Relaxed structures: CdHgZn3Se5

In CdHgZn3Se5, a fraction x of the Zn atoms was replaced by Mg. Every composition used one cell of 20 atoms with 6 of these sites, and the atoms and the lattice relaxed.

CdHgZn3Se5 (Cm), relaxed in PBEsol (VASP):
{"group": "Cm", "cell": {"a": 7.107, "b": 4.113, "c": 17.114, "beta": 97.9}, "sites": [["Cd", "2a", 0.402, 0.5, 0.707], ["Hg", "2a", 0.496, 0, 0.4871], ["Se", "2a", 0.0481, 0, 0.1446], ["Se", "2a", 0.1528, 0.5, 0.9562], ["Se", "2a", 0.2563, 0, 0.7688], ["Se", "2a", 0.3514, 0.5, 0.553], ["Se", "2a", 0.4434, 0, 0.3324], ["Zn", "2a", 0.0953, 0, 0.2887], ["Zn", "2a", 0.1999, 0.5, 0.1001], ["Zn", "2a", 0.3048, 0, 0.9122]]}

CdHgMg3Se5 (Cm), relaxed in PBEsol (VASP):
{"group": "Cm", "cell": {"a": 7.371, "b": 4.262, "c": 17.454, "beta": 98.05}, "sites": [["Cd", "2a", 0.4011, 0.5, 0.7034], ["Hg", "2a", 0.499, 0, 0.4951], ["Mg", "2a", 0.0986, 0, 0.2968], ["Mg", "2a", 0.2, 0.5, 0.1007], ["Mg", "2a", 0.3016, 0, 0.9053], ["Se", "2a", 0.0491, 0, 0.1477], ["Se", "2a", 0.1506, 0.5, 0.9519], ["Se", "2a", 0.2522, 0, 0.7566], ["Se", "2a", 0.3508, 0.5, 0.551], ["Se", "2a", 0.447, 0, 0.3415]]}
